Y3MnCo (Pnnm)

The starting structure is that of Y3Co2 (Pnnm), with the Co on one of its sites replaced by Mn.

VASP relaxed the atoms and the lattice in PBE, with PBE PAW potentials (Mn_pv, Co, Y_sv), a 520 eV cutoff, Gaussian smearing of 0.1 eV and 3×2×7 k-points along the computed cell's own vectors. The spins are collinear and spin–orbit coupling is left out, so no moment has an orbital part. An atom's moment is the part within a sphere round it, so the atoms' moments needn't add up to the cell's. In a test, such moments on V to Ni lay typically 0.2 to 0.4 μB from measured ordered moments. In a test, a search of spin orders like the one below ended with antiparallel spins for three in four known antiferromagnets, and with parallel ones for seven in eight ferromagnets.

Computing times, on virtual CPUs of a shared server
Method | k-points | Work | Runs | Total CPU time
PBE (VASP) | 3×2×7 | 1 cell of 20 atoms, relaxed | 8 | 13 h
A total includes any relaxation, mostly from another method's geometry, and further runs for band edges, spin states, other properties or references, whose cells and meshes can differ.

The PBE formation energy is against the pure elements, each relaxed by the same method, and has no fitted corrections. In a test on known compounds, such values lay typically 0.05 eV per atom from measured enthalpies, and over 0.18 in one case of ten. It doesn't show whether the crystal is stable against other compounds.

Property | Method and value
Net spin moment of the 20-atom cell | PBE gives 8.46 μB
Formation energy | PBE gives −0.010 eV/atom
Volume | PBE gives 23.41 Å³ per atom

In PBE the state given has parallel spins, and no gap or one of under 0.1 eV. Its spins started with sizes of 4 μB on Mn and 2.5 μB on Co. The crystal was first relaxed from a start with parallel spins, and two other patterns of signs were then tried at that geometry. The first state is the one given. The nearest other had antiparallel spins that cancel, and lay 9 meV per atom of Co or Mn above it. So small a difference leaves the true order open. The relaxation kept the symmetry of the atoms and their starting spins. Any distortions of under 0.02 Å were then averaged out.

The crystal is orthorhombic, Pnnm (No. 58), with a = 9.224 Å, b = 12.052 Å, c = 4.211 Å. These and the sites are of the conventional cell, and the computed one has 20 atoms.

Element | Site | Position | Spin moment in PBE (μB)
Mn | 4g | 0.3712, 0.2260, 0 | 2.62
Co | 4g | 0.3846, 0.0376, 0 | 0.47
Y | 4g | 0.0737, 0.3665, 0 | −0.26
Y | 4g | 0.8688, 0.1121, 0 | −0.16
Y | 4g | 0.3143, 0.6251, 0 | −0.28